Relaxed structures: Ba2WAlO6

In Ba2WAlO6, a fraction x of the Ba atoms was replaced by Sr. Every composition used one cell of 10 atoms with 2 of these sites, and the atoms and the lattice relaxed.

Ba2WAlO6 (Fm-3m), relaxed in SG4 (VASP):
{"group": "Fm-3m", "cell": {"a": 7.886}, "sites": [["Al", "4a", 0, 0, 0], ["Ba", "8c", 0.25, 0.25, 0.25], ["O", "24e", 0, 0, 0.2476], ["W", "4b", 0, 0, 0.5]]}

Ba2WAlO6 (Fm-3m), relaxed in WC (GPAW):
{"group": "Fm-3m", "cell": {"a": 7.915}, "sites": [["Al", "4a", 0, 0, 0], ["Ba", "8c", 0.25, 0.25, 0.25], ["O", "24e", 0, 0, 0.2484], ["W", "4b", 0, 0, 0.5]]}

Ba2WAlO6 (Fm-3m), relaxed in LAK (VASP):
{"group": "Fm-3m", "cell": {"a": 7.993}, "sites": [["Al", "4a", 0, 0, 0], ["Ba", "8c", 0.25, 0.25, 0.25], ["O", "24e", 0, 0, 0.248], ["W", "4b", 0, 0, 0.5]]}

BaSrWAlO6 (F-43m), relaxed in PBEsol (our DFT code):
{"group": "F-43m", "cell": {"a": 7.806}, "sites": [["Al", "4a", 0, 0, 0], ["Ba", "4c", 0.25, 0.25, 0.25], ["O", "24f", 0, 0, 0.2471], ["Sr", "4d", 0.25, 0.25, 0.75], ["W", "4b", 0, 0, 0.5]]}

BaSrWAlO6 (F-43m), relaxed in SG4 (VASP):
{"group": "F-43m", "cell": {"a": 7.811}, "sites": [["Al", "4a", 0, 0, 0], ["Ba", "4d", 0.25, 0.25, 0.75], ["O", "24f", 0, 0, 0.2467], ["Sr", "4c", 0.25, 0.25, 0.25], ["W", "4b", 0, 0, 0.5]]}

BaSrWAlO6 (F-43m), relaxed in WC (GPAW):
{"group": "F-43m", "cell": {"a": 7.829}, "sites": [["Al", "4a", 0, 0, 0], ["Ba", "4c", 0.25, 0.25, 0.25], ["O", "24f", 0, 0, 0.2474], ["Sr", "4d", 0.25, 0.25, 0.75], ["W", "4b", 0, 0, 0.5]]}

BaSrWAlO6 (F-43m), relaxed in LAK (VASP):
{"group": "F-43m", "cell": {"a": 7.896}, "sites": [["Al", "4a", 0, 0, 0], ["Ba", "4c", 0.25, 0.25, 0.25], ["O", "24f", 0, 0, 0.2469], ["Sr", "4d", 0.25, 0.25, 0.75], ["W", "4b", 0, 0, 0.5]]}

BaSrWAlO6 (F-43m), relaxed in HSE06 (our DFT code):
{"group": "F-43m", "cell": {"a": 7.817}, "sites": [["Al", "4a", 0, 0, 0], ["Ba", "4c", 0.25, 0.25, 0.25], ["O", "24f", 0, 0, 0.2478], ["Sr", "4d", 0.25, 0.25, 0.75], ["W", "4b", 0, 0, 0.5]]}

BaSrWAlO6 (F-43m), relaxed in LDA (SIESTA):
{"group": "F-43m", "cell": {"a": 7.755}, "sites": [["Al", "4a", 0, 0, 0], ["Ba", "4c", 0.25, 0.25, 0.25], ["O", "24f", 0, 0, 0.2466], ["Sr", "4d", 0.25, 0.25, 0.75], ["W", "4b", 0, 0, 0.5]]}

Sr2WAlO6 (Fm-3m), relaxed in PBEsol (our DFT code):
{"group": "Fm-3m", "cell": {"a": 7.717}, "sites": [["Al", "4a", 0, 0, 0], ["O", "24e", 0, 0, 0.2461], ["Sr", "8c", 0.25, 0.25, 0.25], ["W", "4b", 0, 0, 0.5]]}

Sr2WAlO6 (Fm-3m), relaxed in SG4 (VASP):
{"group": "Fm-3m", "cell": {"a": 7.728}, "sites": [["Al", "4a", 0, 0, 0], ["O", "24e", 0, 0, 0.2457], ["Sr", "8c", 0.25, 0.25, 0.25], ["W", "4b", 0, 0, 0.5]]}

Sr2WAlO6 (Fm-3m), relaxed in WC (GPAW):
{"group": "Fm-3m", "cell": {"a": 7.733}, "sites": [["Al", "4a", 0, 0, 0], ["O", "24e", 0, 0, 0.2463], ["Sr", "8c", 0.25, 0.25, 0.25], ["W", "4b", 0, 0, 0.5]]}

Sr2WAlO6 (Fm-3m), relaxed in HSE06 (our DFT code):
{"group": "Fm-3m", "cell": {"a": 7.724}, "sites": [["Al", "4a", 0, 0, 0], ["O", "24e", 0, 0, 0.2467], ["Sr", "8c", 0.25, 0.25, 0.25], ["W", "4b", 0, 0, 0.5]]}

Sr2WAlO6 (Fm-3m), relaxed in LDA (SIESTA):
{"group": "Fm-3m", "cell": {"a": 7.661}, "sites": [["Al", "4a", 0, 0, 0], ["O", "24e", 0, 0, 0.2455], ["Sr", "8c", 0.25, 0.25, 0.25], ["W", "4b", 0, 0, 0.5]]}
